AgAuBi8 (C222)

This crystal was modelled from AuSn4 (Aea2) by replacing 50% of the Au by Ag in an ordered pattern, then replacing Sn by Bi.

Method
We optimised the atoms and lattice with plane-wave r2SCAN in VASP, keeping the symmetry. For comparison we relaxed it with PBEsol (VASP), the machine-learned potential MACE-MPA-0 and BEEF-vdW (VASP).

Computing times, on virtual CPUs of a shared Intel Xeon server
Method | k-points | One run
r2SCAN (VASP) | 5×5×5 | not given
PBEsol (VASP) | 5×5×5 | not given
BEEF-vdW (VASP) | 5×5×5 | not given
MS2 (GPAW) | 5×5×5 | 6.6 min on 8 CPUs
MACE-MPA-0 | n/a | under 1 s on 1 CPU
One run is the wall time to compute the 10-atom cell from scratch, at fixed geometry with those k-points, plus any analysis of its bands, orbitals and charges, which differs between methods.

A machine-learned potential finds that this structure, once disturbed, distorts and gains at least 15 meV per atom. Optical values are for the mean permittivity over polarisations, from direct transitions, broadened by 0.1 eV or more, and lack excitons, local fields and phonons. They have a k-mesh of their own (8×8×8), which can leave them a few per cent off. Free electrons have Gaussian fillings of 0.2 eV here, and an assumed damping of 0.1 eV. In tests on known metals, the reflectance of orange or red light was typically 5 points off, but up to 30 in coloured ones such as copper and gold. In tests on known crystals, the index and extinction at 193 nm were typically 0.1 off, and at times 0.6. BEEF-vdW is a GGA with nonlocal correlation for dispersion forces, fitted with surface chemistry in mind. The density of states is a broadened average over interpolated bands, and can be 20% or more from the value at the Fermi level itself.

Structure
{"space_group": "C222 (No. 21)", "abc_angstrom": [6.673, 13.294, 6.813], "angles": [90, 90, 90], "sites": [["Bi", "8l", 0.3123, 0.6362, 0.1598], ["Bi", "8l", 0.3086, 0.1352, 0.3406], ["Ag", "2b", 0, 0.5, 0], ["Au", "2d", 0, 0, 0.5]]}

Properties
Property | r2SCAN | PBEsol | MACE-MPA-0 | BEEF-vdW
Formation energy (eV/atom) | 0.112 | 0.037 | 0.037 | 0.072
Volume per atom (Å³) | 30.22 | 29.04 | 30.46 | 31.99
Reflectance at 589 nm (%) | 67.3 | 67.6 | n/a | 66.5
Refractive index at 589 nm | 2.64 | 2.79 | n/a | 2.61
Extinction coefficient at 193 nm | 1.90 | 1.99 | n/a | 1.78
Bulk modulus (GPa) | n/a | n/a | 50 | n/a
Density of states at E_F (states/eV per atom) | 0.37 | 0.41 | n/a | 0.38

It has no band gap in r2SCAN, and the states at the Fermi level are mainly Bi p. With 6×7×7 k-points in place of 5×5×5, r2SCAN gives a density of states at E_F of 0.42 states/eV per atom.

Stability
At 0 K, MACE-MPA-0 finds no imaginary vibration in a supercell of 80 atoms. In r2SCAN it is unstable against its elements.